Relaxed structures: Ge3C

Biaxial strain was applied to Ge3C in the (0001) plane. Positive strain is tensile. The atoms and the rest of the lattice relaxed, so that the only stress is the imposed one.

Ge3C (P63mc), +0.75% biaxial strain in the (0001) plane, relaxed in PBE (GPAW):
{"group": "P6_3mc", "cell": {"a": 3.684, "c": 12.281}, "sites": [["C", "2a", 0, 0, 0.4085], ["Ge", "2a", 0, 0, 0.0723], ["Ge", "2b", "1/3", "2/3", 0.1581], ["Ge", "2b", "1/3", "2/3", 0.3612]]}

Ge3C (P63mc), +1.5% biaxial strain in the (0001) plane, relaxed in PBE (GPAW):
{"group": "P6_3mc", "cell": {"a": 3.712, "c": 12.248}, "sites": [["C", "2a", 0, 0, 0.4085], ["Ge", "2a", 0, 0, 0.0728], ["Ge", "2b", "1/3", "2/3", 0.1575], ["Ge", "2b", "1/3", "2/3", 0.3612]]}

Ge3C (P63mc), +2.25% biaxial strain in the (0001) plane, relaxed in PBE (GPAW):
{"group": "P6_3mc", "cell": {"a": 3.739, "c": 12.219}, "sites": [["C", "2a", 0, 0, 0.4086], ["Ge", "2a", 0, 0, 0.0732], ["Ge", "2b", "1/3", "2/3", 0.1569], ["Ge", "2b", "1/3", "2/3", 0.3612]]}

Ge3C (P63mc), +2.25% biaxial strain in the (0001) plane, other dimensions held, relaxed in PBE (GPAW):
{"group": "P6_3mc", "cell": {"a": 3.739, "c": 12.316}, "sites": [["C", "2a", 0, 0, 0.409], ["Ge", "2a", 0, 0, 0.0728], ["Ge", "2b", "1/3", "2/3", 0.157], ["Ge", "2b", "1/3", "2/3", 0.3612]]}
